Computed properties of PtCo2Al6 (Immm)

PtCo2Al6 was modelled from RuCo2Si6 (Immm; itself made from CoSi2 by substitution) by replacing Ru by Pt, then replacing Si by Al.

How was it computed?
PBEsol: plane-wave DFT (GPAW), gave the structure
PET-OMat-S: machine-learned potential, relaxed for itself
PBE: plane-wave DFT (VASP), relaxed for itself

Computing times, on virtual CPUs of a shared server
Method | k-points | One run
PBEsol (GPAW) | 8×8×8 | 3.4 min on 6 CPUs
PBE (VASP) | 8×8×8 | not given
r2SCAN (VASP) | 8×8×8 | not given
PET-OMat-S | n/a | under 1 s on 1 CPU
One run is the wall time to compute the 9-atom cell from scratch, at fixed geometry with those k-points, plus any analysis of its bands, orbitals and charges, which differs between methods.

The density of states is a broadened average over interpolated bands, and can be 20% or more from the value at the Fermi level itself. The properties listed below are for a state with no moment on Co.

What does the calculation predict?
Property | Method and value
Formation energy (eV/atom) | PBEsol gives −0.463, PET-OMat-S gives −0.498, PBE gives −0.493
Volume per atom (Å³) | PBEsol gives 15.58, PET-OMat-S gives 15.91, PBE gives 15.90
Bulk modulus (GPa) | PET-OMat-S gives 119
Density of states at E_F (states/eV per atom) | PBEsol gives 0.59, PBE gives 0.60

It has no band gap in PBEsol, and the states at the Fermi level are mainly Co d.

What is known of its stability?
At 0 K, local-orbital PBE in the program CP2K finds no imaginary vibration at the zone centre.

Where are the atoms?
The crystal is orthorhombic (Immm). Its primitive cell in JSON:
{"lattice_angstrom": [[-4.0307, 0.0, 0.0], [0.0, 5.754, 0.0], [2.0153, -2.877, -6.0451]], "species": ["Al", "Al", "Al", "Al", "Al", "Al", "Co", "Co", "Pt"], "fractional": [[0.327, 0.0677, 0.654], [0.327, 0.5863, 0.654], [0.673, 0.4137, 0.346], [0.673, 0.9323, 0.346], [0.0, 0.7679, 0.0], [0.0, 0.2321, 0.0], [0.833, 0.833, 0.666], [0.167, 0.167, 0.334], [0.5, 0.5, 0.0]]}